Monoclinic Li2CdGeSe2Te2 from first principles

Li2CdGeSe2Te2 was derived from Cu2CdGeSe2Te2 (C2) by replacing Cu by Li.

Method
PBEsol: plane-wave DFT (our DFT code), gave the structure
HSE06: hybrid DFT (our DFT code), at the PBEsol geometry
SevenNet-l3i5: machine-learned potential, relaxed for itself
r2SCAN: meta-GGA DFT (VASP), at the PBEsol geometry

Computing times, on virtual CPUs of a shared Intel Xeon server
Method | k-points | One run
PBEsol (our DFT code) | 8×8×8 | 3 min on 2 CPUs
r2SCAN (VASP) | 8×8×8 | not given
B3PW91 (VASP) | 4×4×4 | not given
HSE06 (our DFT code) | 8×8×8 | 4.4 min on 16 CPUs
SevenNet-l3i5 | n/a | under 1 s on 1 CPU
One run is the wall time to compute the 8-atom cell from scratch, at fixed geometry with those k-points, plus any analysis of its bands, orbitals and charges, which differs between methods.

Spin-orbit coupling is left out of the properties listed below, though the crystal holds Te.

Structure
data_Li2CdGeSe2Te2
_symmetry_space_group_name_H-M 'C2'
_symmetry_Int_Tables_number 5
_cell_length_a 13.231
_cell_length_b 5.994
_cell_length_c 5.974
_cell_angle_alpha 90
_cell_angle_beta 114.98
_cell_angle_gamma 90
loop_
_atom_site_label
_atom_site_fract_x
_atom_site_fract_y
_atom_site_fract_z
Li1 0.2513 0.4863 0.706
Ge1 0 0.0236 0.5
Se1 0.1195 0.2382 0.3777
Cd1 0 0.5035 0
Te1 0.3633 0.2759 0.1441

Li has 2 Se at 2.48 to 2.49 and 2 Te at 2.69 to 2.71 Å; Cd has 2 Se at 2.67 and 2 Te at 2.83 Å; Ge has 2 Se at 2.38 and 2 Te at 2.60 Å.

Stability
At 0 K, SevenNet-l3i5 finds no imaginary vibration in a supercell of 64 atoms.

Properties
Property | Method and value
Band gap (eV) | PBEsol gives 1.05, HSE06 gives 1.96, r2SCAN gives 1.50
Formation energy (eV/atom) | PBEsol gives −0.591, SevenNet-l3i5 gives −0.647
Volume per atom (Å³) | PBEsol gives 26.84, SevenNet-l3i5 gives 28.47
Bulk modulus (GPa) | SevenNet-l3i5 gives 28
Harmonic-mean electron mass (m_e) | PBEsol gives 0.150
Harmonic-mean hole mass (m_e) | PBEsol gives 0.42, HSE06 gives 0.49

In PBEsol the gap is direct; the valence edge is mainly Te p and Se p.